Crystal record: Cu12GaGe3 (Fmm2)

Cu12GaGe3 was built from Cu3Ge (Pmmn) by replacing 25% of the Ge by Ga in an ordered pattern.

Method
VASP relaxed the cell in r2SCAN, with PBE PAW potentials (Cu, Ga_d, Ge_d), a 500 eV cutoff, Gaussian smearing of 0.1 eV. A copy was also relaxed with PBEsol (GPAW) and the machine-learned potential PET-OMAD-S.

Computing times, on virtual CPUs of a shared Intel Xeon server
Method | k-points | One run
r2SCAN (VASP) | 6×6×6 | not given
r2SCAN (GPAW) | 6×6×6 | 5.9 min on 8 CPUs
PBEsol (GPAW) | 6×6×6 | 3.1 min on 8 CPUs
PET-OMAD-S | n/a | under 1 s on 1 CPU
One run is the wall time to compute the 16-atom cell from scratch, at fixed geometry with those k-points, plus any analysis of its bands, orbitals and charges, which differs between methods.

The density of states is a broadened average over interpolated bands, and can be 20% or more from the value at the Fermi level itself.

Structure
The crystal is orthorhombic (Fmm2). Its primitive cell in fractional coordinates:
a, b, c = 6.151, 6.151, 6.692 Å; α, β, γ = 64.89°, 115.11°, 85.6°
Cu 0.4176 0.418 0.4996
Cu 0.918 0.9176 0.5004
Cu 0.5822 0.5834 0
Cu 0.0834 0.0822 0
Cu 0.2937 0.0446 0.7491
Cu 0.791 0.5424 0.7486
Cu 0.7074 0.9573 0.7515
Cu 0.2087 0.456 0.7515
Cu 0.0424 0.291 0.2514
Cu 0.5446 0.7937 0.2509
Cu 0.4573 0.2074 0.2485
Cu 0.956 0.7087 0.2485
Ga 0.6632 0.1632 0
Ge 0.1611 0.6611 0
Ge 0.3368 0.8368 0.5
Ge 0.8368 0.3368 0.5

Properties
Formation energy (eV/atom): r2SCAN gives −0.021, PBEsol gives −0.064, PET-OMAD-S gives −0.060
Volume per atom (Å³): r2SCAN gives 12.33, PBEsol gives 12.30, PET-OMAD-S gives 12.14
Bulk modulus (GPa): PET-OMAD-S gives 126
Density of states within 0.4 eV of E_F (states/eV per atom): r2SCAN gives 0.27, PBEsol gives 0.28

It has no band gap in r2SCAN.

Stability
At 0 K, PET-OMAD-S finds no imaginary vibration at the zone centre.